Computed properties of In2PdAu3Sn3 (P3m1)

This crystal was modelled from In2CuAu3Sn3 (P3m1; itself made from AuIn2 by substitution) by replacing Cu by Ag, then replacing Ag by Pd.

Our DFT code relaxed the cell in r2SCAN, with our DFT code's soft PAW datasets, plane waves to 500 eV, Gaussian smearing of 0.1 eV. A copy was also relaxed with the machine-learned potential SevenNet-l3i5.

Computing times, on virtual CPUs of a shared AMD EPYC server
Method | k-points | One run
r2SCAN (our DFT code) | 7×7×3 | 67 s on 1 CPU
r2SCAN (VASP) | 7×7×3 | not given
r2SCAN+rVV10 (our DFT code) | 7×7×3 | 46 s on 1 CPU
HSE06 (our DFT code) | 7×7×3 | 80 s on 6 CPUs
SevenNet-l3i5 | n/a | under 1 s on 1 CPU
PBEsol+DMFT (w2dynamics) | 8×8×4 | not given
One run is the wall time to compute the 9-atom cell from scratch, at fixed geometry with those k-points, plus any analysis of its bands, orbitals and charges, which differs between methods. DMFT's k-points and times are for primitive cells, which can have fewer atoms, and one run covers its bands and all the iterations of its loop.

A machine-learned potential finds that this structure, once disturbed, distorts and gains at least 7 meV per atom. The density of states is a broadened average over interpolated bands, and can be 20% or more from the value at the Fermi level itself.

Property | Method and value
Formation energy (eV/atom) | r2SCAN gives −0.189, SevenNet-l3i5 gives −0.209
Volume per atom (Å³) | r2SCAN gives 23.23, SevenNet-l3i5 gives 23.99
Density of states at E_F (states/eV per atom) | r2SCAN gives 0.34

It has no band gap in r2SCAN. It has none in HSE06 either. Dynamical mean-field theory (PBEsol+DMFT in w2dynamics; U = 5.1 eV and J = 0.7 eV on Pd d) describes the paramagnet at 600 K. Such results depend on U and J. The paramagnet is a Fermi liquid. It has a mass enhancement of 1.0 and no large unscreened d moment.

At 0 K, PBEsol in our DFT code finds a vibration that is very soft or unstable.

The crystal is trigonal, P3m1 (No. 156), with a = 4.595 Å, c = 11.435 Å. Its sites are Pd 1c (2/3, 1/3, 0.4244); In 1a (0, 0, 0.7450), 1b (1/3, 2/3, 0.0840); Sn 1c (2/3, 1/3, 0.9156), 1b (1/3, 2/3, 0.5593), 1a (0, 0, 0.2778); Au 1a (0, 0, 0.0035), 1c (2/3, 1/3, 0.6674), 1b (1/3, 2/3, 0.3231).